Relaxed structures: Ge2Si3O10

In Ge2Si3O10, every Ge atom was replaced by C, Zr or Sn. Each began in the structure of Ge2Si3O10, and the atoms and the lattice relaxed within its symmetry.

Ge2Si3O10 (C2), relaxed in r2SCAN (VASP):
{"group": "C2", "cell": {"a": 10.496, "b": 12.315, "c": 7.364, "beta": 134.55}, "sites": [["Ge", "4c", 0.2074, 0.2134, 0.2075], ["O", "2a", 0, 0.2785, 0], ["O", "2a", 0, 0.735, 0], ["O", "4c", 0.0001, 0.9193, 0.8223], ["O", "4c", 0.1774, 0.0731, 0.1775], ["O", "4c", 0.1784, 0.7504, 0.8721], ["O", "4c", 0.1784, 0.7505, 0.4846], ["Si", "2a", 0, 0.9972, 0], ["Si", "4c", 0, 0.788, 0.7985]]}

C2Si3O10 (C2), relaxed in PBE (VASP):
{"group": "C2", "cell": {"a": 9.01, "b": 11.096, "c": 6.336, "beta": 132.88}, "sites": [["C", "4c", 0.0206, 0.2149, 0.8265], ["O", "2a", 0, 0.2778, 0], ["O", "2a", 0, 0.7115, 0], ["O", "4c", 0.1049, 0.1004, 0.9299], ["O", "4c", 0.1423, 0.2882, 0.8242], ["O", "4c", 0.1735, 0.9195, 0.2694], ["O", "4c", 0.1737, 0.2015, 0.4517], ["Si", "2a", 0, 0.0067, 0], ["Si", "4c", 0.2176, 0.7775, 0.2537]]}

Zr2Si3O10 (started in C2), relaxed in PBE (VASP) (doubtful: it relaxed to a cell whose proportions differ from the given one's by over 8%):
{"group": "Imm2", "cell": {"a": 7.828, "b": 8.369, "c": 12.778}, "sites": [["O", "2a", 0, 0, 0.2796], ["O", "2a", 0, 0, 0.7363], ["O", "4c", 0.1697, 0, 0.9169], ["O", "4d", 0, 0.1588, 0.0674], ["O", "8e", 0.2033, 0.341, 0.2528], ["Si", "2a", 0, 0, 0.9924], ["Si", "4c", 0.1913, 0, 0.7889], ["Zr", "4d", 0, 0.2148, 0.2171]]}

Sn2Si3O10 (started in C2), relaxed in PBE (VASP) (doubtful: it relaxed to a cell whose proportions differ from the given one's by over 8%):
{"group": "Imm2", "cell": {"a": 7.729, "b": 8.125, "c": 12.685}, "sites": [["O", "2a", 0, 0, 0.2924], ["O", "2a", 0, 0, 0.7358], ["O", "4c", 0.172, 0, 0.9172], ["O", "4d", 0, 0.1672, 0.0652], ["O", "8e", 0.2079, 0.3332, 0.2509], ["Si", "2a", 0, 0, 0.9932], ["Si", "4c", 0.1936, 0, 0.7883], ["Sn", "4d", 0, 0.2113, 0.2168]]}

Sn2Si3O10 (C2), held on the lattice of Ge2Si3O10, relaxed in r2SCAN (VASP):
{"group": "C2", "cell": {"a": 10.497, "b": 12.314, "c": 7.366, "beta": 134.57}, "sites": [["O", "2b", 0, 0.3006, 0.5], ["O", "2b", 0, 0.7228, 0.5], ["O", "4c", 0.0973, 0.9099, 0.744], ["O", "4c", 0.1482, 0.0672, 0.549], ["O", "4c", 0.16, 0.7122, 0.9694], ["O", "4c", 0.1624, 0.8015, 0.3745], ["Si", "2b", 0, 0.9905, 0.5], ["Si", "4c", 0.0291, 0.7864, 0.719], ["Sn", "4c", 0.2134, 0.2158, 0.6761]]}

Sn2Si3O10 (C2), held on the lattice of Ge2Si3O10, relaxed in PBE (VASP):
{"group": "C2", "cell": {"a": 10.57, "b": 12.402, "c": 7.418, "beta": 134.57}, "sites": [["O", "2a", 0, 0.2772, 0], ["O", "2a", 0, 0.6973, 0], ["O", "4c", 0.0991, 0.0896, 0.9525], ["O", "4c", 0.148, 0.9329, 0.2498], ["O", "4c", 0.1561, 0.1983, 0.4506], ["O", "4c", 0.1691, 0.2893, 0.8675], ["Si", "2a", 0, 0.0093, 0], ["Si", "4c", 0.0326, 0.2138, 0.8427], ["Sn", "4c", 0.2127, 0.7842, 0.2479]]}
